Relaxed structures: Cr2Pd3Pt3

In Cr2Pd3Pt3, the spins of the Cr atoms were started parallel, alternating in sign from one plane of Cr to the next, or absent. The atoms, the lattice and the sizes of the moments relaxed in each state.

Cr2Pd3Pt3 (Fmmm), spins ferromagnetic, relaxed in PBEsol:
{"group": "Fmmm", "cell": {"a": 7.685, "b": 7.691, "c": 7.695}, "sites": [["Cr", "8e", 0.25, 0.25, 0], ["Pd", "4a", 0, 0, 0], ["Pd", "8d", 0.25, 0, 0.25], ["Pt", "4b", 0, 0, 0.5], ["Pt", "8c", 0, 0.25, 0.25]]}

Cr2Pd3Pt3 (Fmmm), spins alternating (001) planes, relaxed in PBEsol:
{"group": "Fmmm", "cell": {"a": 7.66, "b": 7.691, "c": 7.758}, "sites": [["Cr", "8e", 0.25, 0.25, 0], ["Pd", "4a", 0, 0, 0], ["Pd", "8d", 0.25, 0, 0.25], ["Pt", "4b", 0, 0, 0.5], ["Pt", "8c", 0, 0.25, 0.25]]}

Cr2Pd3Pt3 (Fmmm), spins alternating (010) planes, relaxed in PBEsol:
{"group": "Fmmm", "cell": {"a": 7.664, "b": 7.68, "c": 7.767}, "sites": [["Cr", "8d", 0.25, 0, 0.25], ["Pd", "4b", 0, 0, 0.5], ["Pd", "8e", 0.25, 0.25, 0], ["Pt", "4a", 0, 0, 0], ["Pt", "8c", 0, 0.25, 0.25]]}

Cr2Pd3Pt3 (Fmmm), spins alternating (100) planes, relaxed in PBEsol:
{"group": "Fmmm", "cell": {"a": 7.673, "b": 7.686, "c": 7.747}, "sites": [["Cr", "8c", 0, 0.25, 0.25], ["Pd", "4b", 0, 0, 0.5], ["Pd", "8d", 0.25, 0, 0.25], ["Pt", "4a", 0, 0, 0], ["Pt", "8e", 0.25, 0.25, 0]]}

Cr2Pd3Pt3 (Fmmm), no spin, relaxed in PBEsol:
{"group": "Fmmm", "cell": {"a": 7.612, "b": 7.639, "c": 7.672}, "sites": [["Cr", "8d", 0.25, 0, 0.25], ["Pd", "4b", 0, 0, 0.5], ["Pd", "8e", 0.25, 0.25, 0], ["Pt", "4a", 0, 0, 0], ["Pt", "8c", 0, 0.25, 0.25]]}
